Relaxed structures: GeSi2N4

In GeSi2N4, a fraction x of the Ge atoms was replaced by Hf. Every composition used one cell of 14 atoms with 2 of these sites, and the atoms and the lattice relaxed.

GeSi2N4 (I-42d), relaxed in PBEsol (GPAW):
{"group": "I-42d", "cell": {"a": 6.566, "c": 6.655}, "sites": [["Ge", "4a", 0, 0, 0], ["N", "16e", 0.0351, 0.2301, 0.8408], ["Si", "8d", 0.1165, 0.75, 0.625]]}

HfSi2N4 (I-42d), relaxed in PBEsol (GPAW):
{"group": "I-42d", "cell": {"a": 7.098, "c": 5.762}, "sites": [["Hf", "4a", 0, 0, 0], ["N", "16e", 0.0443, 0.2204, 0.3665], ["Si", "8d", 0.0879, 0.75, 0.625]]}
